Ca4H3F5 (Pm)

Ca4H3F5 was derived from CaF2 (Pnma) by replacing 37.5% of the F by H in an ordered pattern.

Method
VASP relaxed the cell in HSE06, with PBE PAW potentials (H, F, Ca_sv), a 520 eV cutoff, Gaussian smearing of 0.02 eV, 25% exact exchange screened at 0.2 1/Å, and energies, forces and stresses corrected to twice the k-points along each axis by r2SCAN's change. A copy was also relaxed with r2SCAN (VASP).

Computing times, on virtual CPUs of a shared Intel Xeon server
Method | k-points | One run
HSE06 (VASP) | 3×5×3 | 7.8 min on 16 CPUs
r2SCAN (VASP) | 5×8×4 | 2.6 min on 6 CPUs
SCAN (VASP) | 5×8×4 | 12 min on 2 CPUs
DD-RSH-CAM (VASP) | 3×4×2 | 6 min on 12 CPUs
HSE06+BSE (VASP) | 4×6×3 | 12 min on 16 CPUs
One run is the wall time to compute the 12-atom cell from scratch, at fixed geometry with those k-points, plus any analysis of its bands, orbitals and charges, which differs between methods. One run of DD-RSH-CAM (VASP) leaves out the run for its permittivity. Semilocal runs correct the energies, forces and stresses of HSE06 (VASP) for a coarse k-mesh, and a single run's time leaves them out. The time of a method with +BSE in its name includes its semilocal bands and screening, but not the run whose gap it borrows.

The HSE06 k-mesh is coarse, which can put its gap about 0.05 eV off.

Properties
Property | Method and value
Band gap (eV) | HSE06 gives 5.88, r2SCAN gives 5.01
Formation energy (eV/atom) | HSE06 gives −2.727, r2SCAN gives −2.871
Volume per atom (Å³) | HSE06 gives 12.28, r2SCAN gives 12.07

In HSE06 the gap is indirect; the valence edge is mainly H s. The hybrid DD-RSH-CAM in the program VASP disagrees on the band gap, giving 7.72 eV. Excitons were added by the Bethe-Salpeter equation (HSE06+BSE, in VASP), on PBEsol bands moved rigidly to the gap of HSE06. In tests, such excitons' binding energies lay up to 35% above those of published calculations. The ions are held still. In a polar crystal their screening weakens the real binding, at times severalfold if it is well under 1 eV. The equation's k-mesh and limited bands can put its refractive index 5% off, or 10% near the absorption edge. HSE06's gap is often 1 to 3 eV too narrow in a wide-gap crystal, and about 1 eV in a thin film, which puts the excitons too low by as much, and an index up to 15% too high. In HSE06+BSE, the lowest direct exciton's binding energy is 1.24 eV, the lowest bright exciton's energy is 4.84 eV and the mean refractive index at 589 nm is 1.83. The binding energy counts from the smallest direct gap, and that exciton is bright.

Stability
At 0 K, the machine-learned potential SevenNet-l3i5+D3(BJ) finds no imaginary vibration in a supercell of 24 atoms. Its HSE06 energy of mixing from CaF2 and CaH2 in the Pnma structure is +25 meV/atom.

Structure
data_Ca4H3F5
_symmetry_space_group_name_H-M 'Pm'
_symmetry_Int_Tables_number 6
_cell_length_a 5.943
_cell_length_b 3.573
_cell_length_c 6.937
_cell_angle_alpha 90
_cell_angle_beta 90.14
_cell_angle_gamma 90
loop_
_atom_site_label
_atom_site_fract_x
_atom_site_fract_y
_atom_site_fract_z
H1 0.8557 0 0.9278
F1 0.1425 0.5 0.0727
F2 0.6401 0.5 0.4256
H2 0.3574 0 0.5726
F3 0.98 0 0.3405
F4 0.0246 0.5 0.6718
F5 0.5253 0.5 0.8283
H3 0.4813 0 0.1604
Ca1 0.7433 0 0.6143
Ca2 0.2501 0.5 0.3936
Ca3 0.7539 0.5 0.1071
Ca4 0.2456 0 0.8854